Relaxed structures: ZrAgGa2

In ZrAgGa2 at 1.5 GPa, every Ag atom was replaced by Cu, Zn, Cd or Au. Each began in the structure of ZrAgGa2, and the atoms and the lattice relaxed at 1.5 GPa within its symmetry.

ZrAgGa2 (P4/mmm), at 1.5 GPa, relaxed in SG4 (VASP):
{"group": "P4/mmm", "cell": {"a": 4.16, "c": 3.904}, "sites": [["Ag", "1c", 0.5, 0.5, 0], ["Ga", "2e", 0, 0.5, 0.5], ["Zr", "1a", 0, 0, 0]]}

ZrAgGa2 (P4/mmm), at 1.5 GPa, relaxed in LDA (GPAW):
{"group": "P4/mmm", "cell": {"a": 4.121, "c": 3.858}, "sites": [["Ag", "1c", 0.5, 0.5, 0], ["Ga", "2e", 0, 0.5, 0.5], ["Zr", "1a", 0, 0, 0]]}

ZrAgGa2 (P4/mmm), at 1.5 GPa, relaxed in HISS (our DFT code):
{"group": "P4/mmm", "cell": {"a": 4.178, "c": 3.958}, "sites": [["Ag", "1c", 0.5, 0.5, 0], ["Ga", "2e", 0, 0.5, 0.5], ["Zr", "1a", 0, 0, 0]]}

ZrCuGa2 (P4/mmm), at 1.5 GPa, relaxed in r2SCAN (our DFT code):
{"group": "P4/mmm", "cell": {"a": 4.01, "c": 3.931}, "sites": [["Cu", "1c", 0.5, 0.5, 0], ["Ga", "2e", 0, 0.5, 0.5], ["Zr", "1a", 0, 0, 0]]}

ZrCuGa2 (P4/mmm), at 1.5 GPa, relaxed in PBEsol (our DFT code):
{"group": "P4/mmm", "cell": {"a": 3.985, "c": 3.901}, "sites": [["Cu", "1c", 0.5, 0.5, 0], ["Ga", "2e", 0, 0.5, 0.5], ["Zr", "1a", 0, 0, 0]]}

ZrCuGa2 (P4/mmm), at 1.5 GPa, relaxed in SG4 (VASP):
{"group": "P4/mmm", "cell": {"a": 3.988, "c": 3.906}, "sites": [["Cu", "1c", 0.5, 0.5, 0], ["Ga", "2e", 0, 0.5, 0.5], ["Zr", "1a", 0, 0, 0]]}

ZrCuGa2 (P4/mmm), at 1.5 GPa, relaxed in LDA (GPAW):
{"group": "P4/mmm", "cell": {"a": 3.951, "c": 3.863}, "sites": [["Cu", "1c", 0.5, 0.5, 0], ["Ga", "2e", 0, 0.5, 0.5], ["Zr", "1a", 0, 0, 0]]}

ZrCuGa2 (P4/mmm), at 1.5 GPa, relaxed in HSE06 (our DFT code):
{"group": "P4/mmm", "cell": {"a": 4.028, "c": 3.942}, "sites": [["Cu", "1c", 0.5, 0.5, 0], ["Ga", "2e", 0, 0.5, 0.5], ["Zr", "1a", 0, 0, 0]]}

ZrCuGa2 (P4/mmm), at 1.5 GPa, relaxed in HISS (our DFT code):
{"group": "P4/mmm", "cell": {"a": 4.015, "c": 3.934}, "sites": [["Cu", "1c", 0.5, 0.5, 0], ["Ga", "2e", 0, 0.5, 0.5], ["Zr", "1a", 0, 0, 0]]}

ZrZnGa2 (P4/mmm), at 1.5 GPa, relaxed in r2SCAN (our DFT code):
{"group": "P4/mmm", "cell": {"a": 4.052, "c": 3.973}, "sites": [["Ga", "2e", 0, 0.5, 0.5], ["Zn", "1c", 0.5, 0.5, 0], ["Zr", "1a", 0, 0, 0]]}

ZrZnGa2 (P4/mmm), at 1.5 GPa, relaxed in PBEsol (our DFT code):
{"group": "P4/mmm", "cell": {"a": 4.026, "c": 3.943}, "sites": [["Ga", "2e", 0, 0.5, 0.5], ["Zn", "1c", 0.5, 0.5, 0], ["Zr", "1a", 0, 0, 0]]}

ZrZnGa2 (P4/mmm), at 1.5 GPa, relaxed in SG4 (VASP):
{"group": "P4/mmm", "cell": {"a": 4.029, "c": 3.948}, "sites": [["Ga", "2e", 0, 0.5, 0.5], ["Zn", "1c", 0.5, 0.5, 0], ["Zr", "1a", 0, 0, 0]]}

ZrZnGa2 (P4/mmm), at 1.5 GPa, relaxed in LDA (GPAW):
{"group": "P4/mmm", "cell": {"a": 3.985, "c": 3.905}, "sites": [["Ga", "2e", 0, 0.5, 0.5], ["Zn", "1c", 0.5, 0.5, 0], ["Zr", "1a", 0, 0, 0]]}

ZrZnGa2 (P4/mmm), at 1.5 GPa, relaxed in HSE06 (our DFT code):
{"group": "P4/mmm", "cell": {"a": 4.061, "c": 3.991}, "sites": [["Ga", "2e", 0, 0.5, 0.5], ["Zn", "1c", 0.5, 0.5, 0], ["Zr", "1a", 0, 0, 0]]}

ZrZnGa2 (P4/mmm), at 1.5 GPa, relaxed in HISS (our DFT code):
{"group": "P4/mmm", "cell": {"a": 4.045, "c": 3.979}, "sites": [["Ga", "2e", 0, 0.5, 0.5], ["Zn", "1c", 0.5, 0.5, 0], ["Zr", "1a", 0, 0, 0]]}

ZrCdGa2 (P4/mmm), at 1.5 GPa, relaxed in r2SCAN (our DFT code):
{"group": "P4/mmm", "cell": {"a": 4.233, "c": 4.009}, "sites": [["Cd", "1c", 0.5, 0.5, 0], ["Ga", "2e", 0, 0.5, 0.5], ["Zr", "1a", 0, 0, 0]]}

ZrCdGa2 (P4/mmm), at 1.5 GPa, relaxed in PBEsol (our DFT code):
{"group": "P4/mmm", "cell": {"a": 4.2, "c": 3.977}, "sites": [["Cd", "1c", 0.5, 0.5, 0], ["Ga", "2e", 0, 0.5, 0.5], ["Zr", "1a", 0, 0, 0]]}

ZrCdGa2 (P4/mmm), at 1.5 GPa, relaxed in SG4 (VASP):
{"group": "P4/mmm", "cell": {"a": 4.204, "c": 3.983}, "sites": [["Cd", "1c", 0.5, 0.5, 0], ["Ga", "2e", 0, 0.5, 0.5], ["Zr", "1a", 0, 0, 0]]}

ZrCdGa2 (P4/mmm), at 1.5 GPa, relaxed in LDA (GPAW):
{"group": "P4/mmm", "cell": {"a": 4.154, "c": 3.934}, "sites": [["Cd", "1c", 0.5, 0.5, 0], ["Ga", "2e", 0, 0.5, 0.5], ["Zr", "1a", 0, 0, 0]]}

ZrCdGa2 (P4/mmm), at 1.5 GPa, relaxed in HSE06 (our DFT code):
{"group": "P4/mmm", "cell": {"a": 4.227, "c": 4.039}, "sites": [["Cd", "1c", 0.5, 0.5, 0], ["Ga", "2e", 0, 0.5, 0.5], ["Zr", "1a", 0, 0, 0]]}

ZrCdGa2 (P4/mmm), at 1.5 GPa, relaxed in HISS (our DFT code):
{"group": "P4/mmm", "cell": {"a": 4.213, "c": 4.028}, "sites": [["Cd", "1c", 0.5, 0.5, 0], ["Ga", "2e", 0, 0.5, 0.5], ["Zr", "1a", 0, 0, 0]]}

ZrAuGa2 (P4/mmm), at 1.5 GPa, relaxed in r2SCAN (our DFT code):
{"group": "P4/mmm", "cell": {"a": 4.183, "c": 3.944}, "sites": [["Au", "1c", 0.5, 0.5, 0], ["Ga", "2e", 0, 0.5, 0.5], ["Zr", "1a", 0, 0, 0]]}

ZrAuGa2 (P4/mmm), at 1.5 GPa, relaxed in PBEsol (our DFT code):
{"group": "P4/mmm", "cell": {"a": 4.155, "c": 3.914}, "sites": [["Au", "1c", 0.5, 0.5, 0], ["Ga", "2e", 0, 0.5, 0.5], ["Zr", "1a", 0, 0, 0]]}

ZrAuGa2 (P4/mmm), at 1.5 GPa, relaxed in SG4 (VASP):
{"group": "P4/mmm", "cell": {"a": 4.152, "c": 3.917}, "sites": [["Au", "1c", 0.5, 0.5, 0], ["Ga", "2e", 0, 0.5, 0.5], ["Zr", "1a", 0, 0, 0]]}

ZrAuGa2 (P4/mmm), at 1.5 GPa, relaxed in LDA (GPAW):
{"group": "P4/mmm", "cell": {"a": 4.122, "c": 3.883}, "sites": [["Au", "1c", 0.5, 0.5, 0], ["Ga", "2e", 0, 0.5, 0.5], ["Zr", "1a", 0, 0, 0]]}

ZrAuGa2 (P4/mmm), at 1.5 GPa, relaxed in HSE06 (our DFT code):
{"group": "P4/mmm", "cell": {"a": 4.182, "c": 3.958}, "sites": [["Au", "1c", 0.5, 0.5, 0], ["Ga", "2e", 0, 0.5, 0.5], ["Zr", "1a", 0, 0, 0]]}

ZrAuGa2 (P4/mmm), at 1.5 GPa, relaxed in HISS (our DFT code):
{"group": "P4/mmm", "cell": {"a": 4.169, "c": 3.951}, "sites": [["Au", "1c", 0.5, 0.5, 0], ["Ga", "2e", 0, 0.5, 0.5], ["Zr", "1a", 0, 0, 0]]}
